Relaxed structures: TiTaSi4

The amount of Ge in TiTaSi4 was varied, by putting it in place of one Si atom (site 4 of 4) in cells of 30, 18 and 12 atoms. In each cell the atoms and the lattice relaxed.

Ge substituting for Si (site 4 of 4) in TiTaSi4 (Amm2), 5% Ge, relaxed in r2SCAN:
30
Lattice="-3.5784 -1.7669 -6.889 3.5784 1.7669 -6.889 3.5865 -7.0843 0" pbc="T T T"
Ti 1.777 -3.539 -12.347
Si 3.578 -7.074 -10.383
Si 1.767 -5.339 -10.374
Si 0.014 -3.531 -10.384
Ge 3.583 -3.544 -10.386
Si 1.769 -1.74 -10.373
Ta 0.005 -5.311 -8.369
Ta 3.586 -5.335 -8.353
Ta 0.008 -1.769 -8.368
Ta 3.581 -1.753 -8.353
Si 1.798 -7.088 -7.625
Si -1.788 -3.533 -7.625
Si 1.8 -3.544 -7.625
Si 5.366 -3.544 -7.625
Si 1.79 -0.002 -7.611
Si 0.004 -7.085 -6.045
Si 0.006 -3.537 -6.045
Si 3.583 -3.544 -6.025
Si 0 -0.005 -6.023
Si 3.58 0.001 -6.023
Ti 1.811 -5.316 -5.458
Ti 5.369 -5.315 -5.441
Ti -1.788 -1.769 -5.444
Ti 1.798 -1.772 -5.441
Si 1.819 -7.114 -3.484
Si 3.574 -5.324 -3.495
Si 1.822 -3.516 -3.485
Si 0.01 -1.781 -3.494
Si 1.79 -0.002 -3.483
Ta 3.58 -7.086 -1.479

Ge substituting for Si (site 4 of 4) in TiTaSi4 (Amm2), 5% Ge, relaxed in PBEsol:
30
Lattice="-3.573 -1.7643 -6.8067 3.573 1.7643 -6.8067 3.5817 -7.0751 0" pbc="T T T"
Ti 1.775 -3.534 -12.214
Si 3.573 -7.065 -10.266
Si 1.764 -5.331 -10.253
Si 0.015 -3.526 -10.265
Ge 3.578 -3.539 -10.266
Si 1.767 -1.738 -10.252
Ta 0.005 -5.304 -8.257
Ta 0.006 -1.766 -8.258
Ta 3.58 -5.328 -8.244
Ta 3.576 -1.751 -8.244
Si 1.795 -7.079 -7.548
Si -1.784 -3.529 -7.548
Si 1.798 -3.538 -7.55
Si 5.359 -3.541 -7.55
Si 1.787 -0.002 -7.537
Si 0.004 -7.075 -5.943
Si 0.007 -3.532 -5.943
Si 3.578 -3.539 -5.925
Si 0 -0.005 -5.923
Si 3.575 0.002 -5.923
Ti 1.808 -5.309 -5.407
Ti 5.36 -5.309 -5.392
Ti -1.786 -1.766 -5.395
Ti 1.796 -1.77 -5.392
Si 3.568 -5.317 -3.459
Si 0.011 -1.778 -3.46
Si 1.816 -7.105 -3.445
Si 1.819 -3.512 -3.447
Si 1.787 -0.002 -3.444
Ta -0.005 -0.002 -1.451

Ge substituting for Si (site 4 of 4) in TiTaSi4 (Amm2), 8.33% Ge, relaxed in r2SCAN:
18
Lattice="-3.5835 -3.5451 0 -3.583 1.7721 -6.9029 3.583 -1.7721 -6.9029" pbc="T T T"
Si -3.595 -3.536 -10.402
Si -1.768 -1.803 -10.392
Ta -3.588 -1.794 -8.369
Ta 0 -1.772 -8.387
Si -1.792 -3.545 -7.643
Si -1.801 -0.006 -7.635
Si 0.003 -3.543 -6.061
Si -0.003 -0.002 -6.061
Si -3.583 0 -6.03
Ti -5.375 -1.773 -5.451
Ti -1.809 -1.775 -5.467
Ti 1.809 -1.77 -5.467
Si -1.792 -3.545 -3.489
Si -3.572 -1.781 -3.499
Ge 0 -1.772 -3.505
Si -1.815 0.03 -3.489
Ta -3.579 -3.524 -1.466
Si -1.782 -1.766 -0.732

Ge substituting for Si (site 4 of 4) in TiTaSi4 (Amm2), 8.33% Ge, relaxed in PBEsol:
18
Lattice="-3.5804 -3.5398 0 -3.5787 1.7682 -6.8206 3.5787 -1.7682 -6.8206" pbc="T T T"
Si -3.592 -3.532 -10.285
Si -1.768 -1.8 -10.271
Ta -3.586 -1.793 -8.259
Ta -0.001 -1.769 -8.276
Si -1.791 -3.539 -7.566
Si -1.801 -0.008 -7.559
Si 0.003 -3.536 -5.96
Si -0.004 -0.002 -5.96
Si -3.579 -0.001 -5.929
Ti -5.369 -1.771 -5.402
Ti -1.807 -1.772 -5.416
Ti 1.805 -1.766 -5.416
Si -1.791 -3.539 -3.452
Si -3.568 -1.779 -3.464
Ge -0.001 -1.769 -3.467
Si -1.812 0.03 -3.45
Ta -3.575 -3.518 -1.439
Si -1.779 -1.763 -0.738

Ge substituting for Si (site 4 of 4) in TiTaSi4 (Amm2), 12.5% Ge, relaxed in r2SCAN:
12
Lattice="3.5949 -3.5526 0.0012 3.5949 3.5526 -0.0012 0 -1.7785 6.8987" pbc="T T T"
Si 3.595 -1.773 0.839
Si 3.595 1.769 0.854
Ti 1.768 -0.002 1.435
Ti 5.421 -0.002 1.435
Si 3.595 -3.552 3.408
Si 1.8 -1.778 3.413
Si 5.39 -1.778 3.413
Ge 3.595 -0.002 3.396
Ta 3.595 -1.8 5.436
Ta 3.595 1.801 5.431
Si 1.806 0 6.165
Si 5.384 -0.001 6.165

Ge substituting for Si (site 4 of 4) in TiTaSi4 (Amm2), 12.5% Ge, relaxed in PBEsol:
12
Lattice="3.5954 -3.5486 0.0015 3.5954 3.5486 -0.0015 0 -1.7772 6.8001" pbc="T T T"
Si 3.595 -1.768 0.855
Si 3.595 1.765 0.873
Ti 1.767 -0.001 1.396
Ti 5.424 -0.001 1.396
Ge 3.595 -0.002 3.342
Si 3.595 -3.549 3.353
Si 1.8 -1.776 3.36
Si 5.39 -1.776 3.36
Ta 3.596 -1.802 5.375
Ta 3.595 1.8 5.367
Si 1.81 -0.002 6.061
Si 5.381 -0.001 6.061
